Relaxed structures: PuOBr

Films of PuOBr with (100) faces were cut to different thicknesses. Each has the bulk's composition, and bare surfaces. The in-plane lattice was held at the bulk's, and all atoms relaxed.

PuOBr (P4/nmm), spin-polarized, relaxed in PBEsol:
{"group": "P4/nmm", "origin": 2, "cell": {"a": 3.891, "c": 7.926}, "sites": [["Br", "2c", 0.25, 0.25, 0.6548], ["O", "2a", 0.25, 0.75, 0], ["Pu", "2c", 0.25, 0.25, 0.1497]]}

The (100) surface of PuOBr (P4/nmm), 4.0 Å film, spin-polarized, relaxed in PBEsol:
6
Lattice="3.8912 0 0 0 7.9258 0 0 0 15.0183" pbc="T T F"
Br 1.946 3.141 6.078
O 0 7.353 6.741
Pu 1.946 6.475 7.43
Pu 0 1.451 7.589
O 1.946 0.573 8.277
Br 0 4.784 8.941

The (100) surface of PuOBr (P4/nmm), 6.1 Å film, spin-polarized, relaxed in PBEsol:
9
Lattice="3.8912 0 0 0 7.9258 0 0 0 17.0366" pbc="T T F"
Br 1.946 2.658 6.618
O 0 7.77 6.57
Pu 1.946 6.86 6.711
O 1.946 0.089 8.518
Pu 0 1.352 8.518
Br 0 5.211 8.518
Pu 1.946 6.86 10.326
Br 1.946 2.658 10.419
O 0 7.77 10.466

The (100) surface of PuOBr (P4/nmm), 8.1 Å film, spin-polarized, relaxed in PBEsol:
12
Lattice="3.8912 0 0 0 7.9258 0 0 0 19.0548" pbc="T T F"
Br 1.946 2.765 6.624
O 0 7.366 6.635
Pu 1.946 6.35 6.99
Pu 0 1.043 8.245
O 1.946 7.806 8.571
Br 0 5.148 8.861
Br 1.946 2.777 10.193
O 0 0.119 10.484
Pu 1.946 6.882 10.81
Pu 0 1.575 12.065
O 1.946 0.56 12.42
Br 0 5.161 12.43

The (100) surface of PuOBr (P4/nmm), 10.1 Å film, spin-polarized, relaxed in PBEsol:
15
Lattice="3.8912 0 0 0 7.9258 0 0 0 21.0731" pbc="T T F"
Br 1.946 2.855 6.724
O 0 7.625 6.651
Pu 1.946 6.645 6.885
Pu 0 1.27 8.428
O 1.946 0.071 8.547
Br 0 5.205 8.736
O 0 0.135 10.537
Br 1.946 2.689 10.537
Pu 1.946 6.914 10.537
Br 0 5.205 12.337
O 1.946 0.071 12.526
Pu 0 1.27 12.645
Pu 1.946 6.645 14.188
Br 1.946 2.855 14.349
O 0 7.625 14.422
